Relaxed structures: SnSi7Ge8

Hydrostatic pressure was applied to SnSi7Ge8. The atoms and the lattice relaxed at each pressure.

SnSi7Ge8 (P-4m2), relaxed in PBEsol (VASP):
{"group": "P-4m2", "cell": {"a": 3.966, "c": 22.418}, "sites": [["Ge", "2g", 0, 0.5, 0.1947], ["Ge", "2g", 0, 0.5, 0.439], ["Ge", "2g", 0, 0.5, 0.6831], ["Ge", "2g", 0, 0.5, 0.9266], ["Si", "1c", 0.5, 0.5, 0.5], ["Si", "2e", 0, 0, 0.1335], ["Si", "2e", 0, 0, 0.3779], ["Si", "2f", 0.5, 0.5, 0.2558], ["Sn", "1b", 0.5, 0.5, 0]]}

SnSi7Ge8 (P-4m2), relaxed in PBE (GPAW):
{"group": "P-4m2", "cell": {"a": 4.019, "c": 22.726}, "sites": [["Ge", "2g", 0, 0.5, 0.1947], ["Ge", "2g", 0, 0.5, 0.4389], ["Ge", "2g", 0, 0.5, 0.6832], ["Ge", "2g", 0, 0.5, 0.9268], ["Si", "1c", 0.5, 0.5, 0.5], ["Si", "2e", 0, 0, 0.1335], ["Si", "2e", 0, 0, 0.3779], ["Si", "2f", 0.5, 0.5, 0.2557], ["Sn", "1b", 0.5, 0.5, 0]]}

SnSi7Ge8 (P-4m2), relaxed in LAK (VASP):
{"group": "P-4m2", "cell": {"a": 4.023, "c": 22.807}, "sites": [["Ge", "2g", 0, 0.5, 0.195], ["Ge", "2g", 0, 0.5, 0.439], ["Ge", "2g", 0, 0.5, 0.683], ["Ge", "2g", 0, 0.5, 0.9263], ["Si", "1c", 0.5, 0.5, 0.5], ["Si", "2e", 0, 0, 0.1338], ["Si", "2e", 0, 0, 0.378], ["Si", "2f", 0.5, 0.5, 0.256], ["Sn", "1b", 0.5, 0.5, 0]]}

SnSi7Ge8 (P-4m2), at 2 GPa, relaxed in PBEsol (VASP):
{"group": "P-4m2", "cell": {"a": 3.934, "c": 22.236}, "sites": [["Ge", "2g", 0, 0.5, 0.1947], ["Ge", "2g", 0, 0.5, 0.439], ["Ge", "2g", 0, 0.5, 0.6831], ["Ge", "2g", 0, 0.5, 0.9265], ["Si", "1c", 0.5, 0.5, 0.5], ["Si", "2e", 0, 0, 0.1336], ["Si", "2e", 0, 0, 0.3779], ["Si", "2f", 0.5, 0.5, 0.2558], ["Sn", "1b", 0.5, 0.5, 0]]}

SnSi7Ge8 (P-4m2), at 2 GPa, relaxed in PBE (GPAW):
{"group": "P-4m2", "cell": {"a": 3.984, "c": 22.526}, "sites": [["Ge", "2g", 0, 0.5, 0.1947], ["Ge", "2g", 0, 0.5, 0.4389], ["Ge", "2g", 0, 0.5, 0.6832], ["Ge", "2g", 0, 0.5, 0.9267], ["Si", "1c", 0.5, 0.5, 0.5], ["Si", "2e", 0, 0, 0.1335], ["Si", "2e", 0, 0, 0.3779], ["Si", "2f", 0.5, 0.5, 0.2558], ["Sn", "1b", 0.5, 0.5, 0]]}

SnSi7Ge8 (P-4m2), at 2 GPa, relaxed in LAK (VASP):
{"group": "P-4m2", "cell": {"a": 3.99, "c": 22.618}, "sites": [["Ge", "2g", 0, 0.5, 0.195], ["Ge", "2g", 0, 0.5, 0.439], ["Ge", "2g", 0, 0.5, 0.683], ["Ge", "2g", 0, 0.5, 0.9262], ["Si", "1c", 0.5, 0.5, 0.5], ["Si", "2e", 0, 0, 0.1338], ["Si", "2e", 0, 0, 0.378], ["Si", "2f", 0.5, 0.5, 0.256], ["Sn", "1b", 0.5, 0.5, 0]]}

SnSi7Ge8 (P-4m2), at 4 GPa, relaxed in PBEsol (VASP):
{"group": "P-4m2", "cell": {"a": 3.905, "c": 22.071}, "sites": [["Ge", "2g", 0, 0.5, 0.1947], ["Ge", "2g", 0, 0.5, 0.439], ["Ge", "2g", 0, 0.5, 0.6831], ["Ge", "2g", 0, 0.5, 0.9264], ["Si", "1c", 0.5, 0.5, 0.5], ["Si", "2e", 0, 0, 0.1336], ["Si", "2e", 0, 0, 0.3779], ["Si", "2f", 0.5, 0.5, 0.2558], ["Sn", "1b", 0.5, 0.5, 0]]}

SnSi7Ge8 (P-4m2), at 4 GPa, relaxed in PBE (GPAW):
{"group": "P-4m2", "cell": {"a": 3.952, "c": 22.348}, "sites": [["Ge", "2g", 0, 0.5, 0.1947], ["Ge", "2g", 0, 0.5, 0.4389], ["Ge", "2g", 0, 0.5, 0.6832], ["Ge", "2g", 0, 0.5, 0.9266], ["Si", "1c", 0.5, 0.5, 0.5], ["Si", "2e", 0, 0, 0.1335], ["Si", "2e", 0, 0, 0.3779], ["Si", "2f", 0.5, 0.5, 0.2558], ["Sn", "1b", 0.5, 0.5, 0]]}

SnSi7Ge8 (P-4m2), at 4 GPa, relaxed in LAK (VASP):
{"group": "P-4m2", "cell": {"a": 3.96, "c": 22.451}, "sites": [["Ge", "2g", 0, 0.5, 0.195], ["Ge", "2g", 0, 0.5, 0.439], ["Ge", "2g", 0, 0.5, 0.683], ["Ge", "2g", 0, 0.5, 0.9262], ["Si", "1c", 0.5, 0.5, 0.5], ["Si", "2e", 0, 0, 0.1339], ["Si", "2e", 0, 0, 0.378], ["Si", "2f", 0.5, 0.5, 0.256], ["Sn", "1b", 0.5, 0.5, 0]]}

SnSi7Ge8 (P-4m2), at 6 GPa, relaxed in PBEsol (VASP):
{"group": "P-4m2", "cell": {"a": 3.879, "c": 21.919}, "sites": [["Ge", "2g", 0, 0.5, 0.1948], ["Ge", "2g", 0, 0.5, 0.439], ["Ge", "2g", 0, 0.5, 0.6831], ["Ge", "2g", 0, 0.5, 0.9263], ["Si", "1c", 0.5, 0.5, 0.5], ["Si", "2e", 0, 0, 0.1336], ["Si", "2e", 0, 0, 0.3779], ["Si", "2f", 0.5, 0.5, 0.2558], ["Sn", "1b", 0.5, 0.5, 0]]}

SnSi7Ge8 (P-4m2), at 6 GPa, relaxed in PBE (GPAW):
{"group": "P-4m2", "cell": {"a": 3.924, "c": 22.188}, "sites": [["Ge", "2g", 0, 0.5, 0.1947], ["Ge", "2g", 0, 0.5, 0.4389], ["Ge", "2g", 0, 0.5, 0.6831], ["Ge", "2g", 0, 0.5, 0.9265], ["Si", "1c", 0.5, 0.5, 0.5], ["Si", "2e", 0, 0, 0.1336], ["Si", "2e", 0, 0, 0.3779], ["Si", "2f", 0.5, 0.5, 0.2558], ["Sn", "1b", 0.5, 0.5, 0]]}

SnSi7Ge8 (P-4m2), at 6 GPa, relaxed in LAK (VASP):
{"group": "P-4m2", "cell": {"a": 3.933, "c": 22.299}, "sites": [["Ge", "2g", 0, 0.5, 0.195], ["Ge", "2g", 0, 0.5, 0.439], ["Ge", "2g", 0, 0.5, 0.683], ["Ge", "2g", 0, 0.5, 0.9261], ["Si", "1c", 0.5, 0.5, 0.5], ["Si", "2e", 0, 0, 0.1339], ["Si", "2e", 0, 0, 0.378], ["Si", "2f", 0.5, 0.5, 0.256], ["Sn", "1b", 0.5, 0.5, 0]]}
